Relaxed structures: GeSi3

Biaxial strain was applied to GeSi3 in the (0001) plane. Positive strain is tensile. Indices refer to the conventional cell of the ordered crystal (R3m). On the cubic axes of the simpler crystal in which Si and Ge aren't told apart, (0001) is of the type {111}. The atoms and the rest of the lattice relaxed, so that the only stress is the imposed one.

GeSi3 (R3m), -2% biaxial strain in the (0001) plane, relaxed in PBEsol (GPAW):
{"group": "R3m", "cell": {"a": 3.811, "c": 19.212}, "sites": [["Ge", "3a", 0, 0, 0.8743], ["Si", "3a", 0, 0, 0.2522], ["Si", "3a", 0, 0, 0.3744], ["Si", "3a", 0, 0, 0.7491]]}

GeSi3 (R3m), -1% biaxial strain in the (0001) plane, relaxed in PBEsol (GPAW):
{"group": "R3m", "cell": {"a": 3.849, "c": 19.121}, "sites": [["Ge", "3a", 0, 0, 0.8746], ["Si", "3a", 0, 0, 0.2518], ["Si", "3a", 0, 0, 0.3747], ["Si", "3a", 0, 0, 0.7488]]}

GeSi3 (R3m), +1% biaxial strain in the (0001) plane, relaxed in PBEsol (GPAW):
{"group": "R3m", "cell": {"a": 3.927, "c": 18.953}, "sites": [["Ge", "3a", 0, 0, 0.1247], ["Si", "3a", 0, 0, 0.2519], ["Si", "3a", 0, 0, 0.6247], ["Si", "3a", 0, 0, 0.7488]]}

GeSi3 (R3m), +2% biaxial strain in the (0001) plane, relaxed in PBEsol (GPAW):
{"group": "R3m", "cell": {"a": 3.966, "c": 18.875}, "sites": [["Ge", "3a", 0, 0, 0.1243], ["Si", "3a", 0, 0, 0.2522], ["Si", "3a", 0, 0, 0.6244], ["Si", "3a", 0, 0, 0.7491]]}

GeSi3 (R3m), +2% biaxial strain in the (0001) plane, other dimensions held, relaxed in PBEsol (GPAW):
{"group": "R3m", "cell": {"a": 3.966, "c": 19.035}, "sites": [["Ge", "3a", 0, 0, 0.1245], ["Si", "3a", 0, 0, 0.252], ["Si", "3a", 0, 0, 0.6246], ["Si", "3a", 0, 0, 0.7489]]}
